Relaxed structures: CsRbH2

Films of CsRbH2 with (11-20) faces were cut to different thicknesses. Each has the bulk's composition, and bare surfaces. Indices refer to the conventional cell of the ordered crystal (R-3m). On the cubic axes of the simpler crystal in which Rb and Cs aren't told apart, (11-20) is of the type {110}. The in-plane lattice was held at the bulk's, and all atoms relaxed.

The (11-20) surface of CsRbH2 (R-3m), 4.3 Å film, relaxed in PBEsol (GPAW):
8
Lattice="7.4742 -0.0007 0 -2.4552 7.0027 0 0 0 15.1407" pbc="T T F"
Cs 3.737 0 6.416
Rb -1.228 3.501 6.725
H 1.185 1.835 6.818
H 3.834 5.167 6.818
H 5.061 1.666 8.323
H -0.042 5.336 8.323
Rb 0 0 8.415
Cs 2.509 3.501 8.725

The (11-20) surface of CsRbH2 (R-3m), 6.4 Å film, relaxed in PBEsol (GPAW):
12
Lattice="7.4742 -0.0007 0 -2.4552 7.0027 0 0 0 17.2813" pbc="T T F"
Cs 3.737 0 6.462
H 1.101 1.774 6.616
H 3.918 5.228 6.616
Rb -1.228 3.501 6.661
Rb 0 0 8.641
H 5.034 1.715 8.641
Cs 2.509 3.501 8.641
H -0.015 5.287 8.641
Rb -1.228 3.501 10.621
H 1.101 1.774 10.665
H 3.918 5.228 10.665
Cs 3.737 0 10.82

The (11-20) surface of CsRbH2 (R-3m), 8.6 Å film, relaxed in PBEsol (GPAW):
16
Lattice="7.4742 -0.0007 0 -2.4552 7.0027 0 0 0 19.422" pbc="T T F"
Cs 3.737 0 6.407
Rb -1.228 3.501 6.645
H 1.147 1.768 6.704
H 3.872 5.234 6.704
H 5.066 1.732 8.449
H -0.047 5.27 8.449
Rb 0 0 8.577
Cs 2.509 3.501 8.673
Cs 3.737 0 10.749
Rb -1.228 3.501 10.845
H 1.18 1.768 10.973
H 3.839 5.234 10.973
H 5.1 1.733 12.718
H -0.081 5.269 12.718
Rb 0 0 12.777
Cs 2.509 3.501 13.015

The (11-20) surface of CsRbH2 (R-3m), 10.7 Å film, relaxed in PBEsol (GPAW):
20
Lattice="7.4742 -0.0007 0 -2.4552 7.0027 0 0 0 21.5627" pbc="T T F"
Cs 3.737 0 6.424
H 1.135 1.774 6.641
H 3.884 5.228 6.641
Rb -1.228 3.501 6.659
H 5.05 1.741 8.533
H -0.031 5.261 8.533
Rb 0 0 8.583
Cs 2.509 3.501 8.622
Cs 3.737 0 10.781
H 1.106 1.715 10.781
Rb -1.228 3.501 10.781
H 3.913 5.287 10.781
Cs 2.509 3.501 12.94
Rb 0 0 12.98
H 5.05 1.741 13.029
H -0.031 5.261 13.029
H 1.135 1.774 14.922
Rb -1.228 3.501 14.904
H 3.884 5.228 14.922
Cs 3.737 0 15.138
